Crystal record: Gd2SeS (R-3m)

The starting structure is that of GdS (Fm-3m), with half of the S replaced by Se in one ordered arrangement.

The geometry is from PBEsol (VASP, 520 eV cutoff) under symmetry constraints. Single-point runs followed with r2SCAN (VASP). Values from the machine-learned potential SevenNet-l3i5 follow a separate relaxation.

Computing times, on virtual CPUs of a shared server
Method | k-points | One run
PBEsol (VASP) | 10×10×10 | 2.5 min on 12 CPUs
r2SCAN (VASP) | 10×10×10 | 9.6 min on 4 CPUs
SevenNet-l3i5 | n/a | under 1 s on 1 CPU
One run is the wall time to compute the 4-atom cell from scratch, at fixed geometry with those k-points, plus any analysis of its bands, orbitals and charges, which differs between methods.

The density of states is a broadened average over interpolated bands, and can be 20% or more from the value at the Fermi level itself. The orbitals' densities at the program's own Fermi level add up to more than the PBEsol density of states. Two such values in three are over 10% too low, and some by half. The formation energy's elemental references include the S8 molecule. PBEsol: Without U the 4f levels lie too near the Fermi level. r2SCAN: Without U the 4f levels lie too near the Fermi level. The Fermi velocity is from interpolated bands, which at times puts it 10 to 20% too low. Bulk Gd2SeS was computed with one antiparallel order, which can lower its symmetry. At its relaxed geometry under PBEsol, the parallel order ends about 30 meV per magnetic atom higher, and no other order was tried.

Property | PBEsol | SevenNet-l3i5 | r2SCAN
Formation energy (eV/atom) | −2.079 | −1.976 | n/a
Volume per atom (Å³) | 22.42 | 23.48 | n/a
Bulk modulus (GPa) | n/a | 74 | n/a
Density of states at E_F (states/eV per atom) | 0.70 | n/a | 0.45
Mean Fermi velocity (10⁵ m/s) | 3.0 | n/a | 4.7

It has no band gap in PBEsol, and the states at the Fermi level are mainly Gd f.

At 0 K, SevenNet-l3i5 finds no imaginary vibration in a supercell of 16 atoms.

The crystal is trigonal (R-3m). Its primitive cell in extended XYZ format, in Å:
4
Lattice="1.9858 3.4395 0 -1.9858 3.4395 0 0 -2.293 6.5659" pbc="T T T"
S 0 0 0
Se 0 2.293 3.283
Gd 0 0 5.044
Gd 0 4.586 1.522